Relaxed structures: Fe3GaO6

Biaxial strain was applied to Fe3GaO6 in the (0001) plane. Positive strain is tensile. The atoms and the rest of the lattice relaxed, so that the only stress is the imposed one.

Fe3GaO6 (R3), -1% biaxial strain in the (0001) plane, spin-polarized, relaxed in PBE (VASP):
{"group": "R3", "cell": {"a": 4.996, "c": 13.939}, "sites": [["Fe", "3a", 0, 0, 0.3572], ["Fe", "3a", 0, 0, 0.6427], ["Fe", "3a", 0, 0, 0.8535], ["Ga", "3a", 0, 0, 0.1463], ["O", "9b", 0.0006, 0.6945, 0.7513], ["O", "9b", 0.0274, 0.3552, 0.9155]]}

Fe3GaO6 (R3), -0.5% biaxial strain in the (0001) plane, spin-polarized, relaxed in PBE (VASP):
{"group": "R3", "cell": {"a": 5.022, "c": 13.879}, "sites": [["Fe", "3a", 0, 0, 0.3575], ["Fe", "3a", 0, 0, 0.6423], ["Fe", "3a", 0, 0, 0.8539], ["Ga", "3a", 0, 0, 0.1459], ["O", "9b", 0.0006, 0.6946, 0.7513], ["O", "9b", 0.0276, 0.3555, 0.9155]]}

Fe3GaO6 (R3), +0.5% biaxial strain in the (0001) plane, spin-polarized, relaxed in PBE (VASP):
{"group": "R3", "cell": {"a": 5.072, "c": 13.761}, "sites": [["Fe", "3a", 0, 0, 0.1453], ["Fe", "3a", 0, 0, 0.3585], ["Fe", "3a", 0, 0, 0.6417], ["Ga", "3a", 0, 0, 0.8548], ["O", "9b", 0.0052, 0.3107, 0.7511], ["O", "9b", 0.028, 0.6673, 0.9155]]}

Fe3GaO6 (R3), +1% biaxial strain in the (0001) plane, spin-polarized, relaxed in PBE (VASP):
{"group": "R3", "cell": {"a": 5.097, "c": 13.702}, "sites": [["Fe", "3a", 0, 0, 0.3586], ["Fe", "3a", 0, 0, 0.6411], ["Fe", "3a", 0, 0, 0.8551], ["Ga", "3a", 0, 0, 0.1448], ["O", "9b", 0.0007, 0.6946, 0.7511], ["O", "9b", 0.028, 0.3562, 0.9156]]}

Fe3GaO6 (R3), +1% biaxial strain in the (0001) plane, other dimensions held, spin-polarized, relaxed in PBE (VASP):
{"group": "R3", "cell": {"a": 5.097, "c": 13.824}, "sites": [["Fe", "3a", 0, 0, 0.3586], ["Fe", "3a", 0, 0, 0.6412], ["Fe", "3a", 0, 0, 0.8548], ["Ga", "3a", 0, 0, 0.1451], ["O", "9b", 0.0007, 0.6944, 0.7512], ["O", "9b", 0.0276, 0.356, 0.9155]]}
